Relaxed structures: Y4Ru2Ag

Films of Y4Ru2Ag were cut with (0001) or (10-11) faces. Each has the bulk's composition, and bare surfaces. Indices refer to the conventional cell of the ordered crystal (R-3m). The in-plane lattice was held at the bulk's, and all atoms relaxed.

Y4Ru2Ag (R-3m), relaxed in PBEsol:
{"group": "R-3m", "cell": {"a": 4.833, "c": 23.209}, "sites": [["Ag", "3a", 0, 0, 0], ["Ru", "6c", 0, 0, 0.2525], ["Y", "6c", 0, 0, 0.1293], ["Y", "6c", 0, 0, 0.3804]]}

The (0001) surface of Y4Ru2Ag (R-3m), 7.7 Å film, relaxed in r2SCAN:
7
Lattice="4.8903 0 0 -2.4451 4.2351 0 0 0 19.0006" pbc="T T F"
Y 0 2.823 6.468
Ru 0 0 7.597
Y 2.445 1.412 8.461
Ag 0 2.823 9.5
Y 0 0 10.539
Ru 2.445 1.412 11.404
Y 0 2.823 12.532

The (0001) surface of Y4Ru2Ag (R-3m), 7.7 Å film, relaxed in PBEsol:
7
Lattice="4.8335 0 0 -2.4167 4.1859 0 0 0 19.0006" pbc="T T F"
Y 0 2.791 6.5
Ru 0 0 7.623
Y 2.417 1.395 8.471
Ag 0 2.791 9.5
Y 0 0 10.53
Ru 2.417 1.395 11.377
Y 0 2.791 12.501

The (10-11) surface of Y4Ru2Ag (R-3m), 8.2 Å film, relaxed in r2SCAN:
14
Lattice="8.3013 -0.006 0 -1.437 4.6744 0 0 0 20.2533" pbc="T T F"
Y 0.689 0.212 6.811
Y 5.097 1.567 6.797
Ru 5.229 4.166 8.152
Ag -0.697 2.344 8.368
Y 2.494 3.325 8.368
Ru 2.639 0.811 8.52
Y 5.13 1.577 10.064
Y 0.302 0.093 10.189
Ru 2.794 0.859 11.733
Y 1.502 3.02 11.885
Ag 4.693 4.001 11.885
Ru 7.068 2.173 12.102
Y 4.744 1.458 13.442
Y 0.336 0.103 13.457

The (10-11) surface of Y4Ru2Ag (R-3m), 8.2 Å film, relaxed in PBEsol:
14
Lattice="8.2243 0 0 -1.4203 4.6201 0 0 0 20.2533" pbc="T T F"
Y 5.275 1.622 6.79
Y 0.808 0.248 6.873
Ru 5.273 4.15 8.113
Y 2.642 3.341 8.442
Ag -0.401 2.405 8.455
Ru 2.452 0.754 8.864
Y 5.257 1.616 9.982
Y 0.126 0.039 10.271
Ru 2.932 0.901 11.389
Y 1.321 2.934 11.811
Ag 4.364 3.87 11.798
Ru 6.914 2.126 12.14
Y 4.576 1.407 13.381
Y 0.109 0.033 13.464
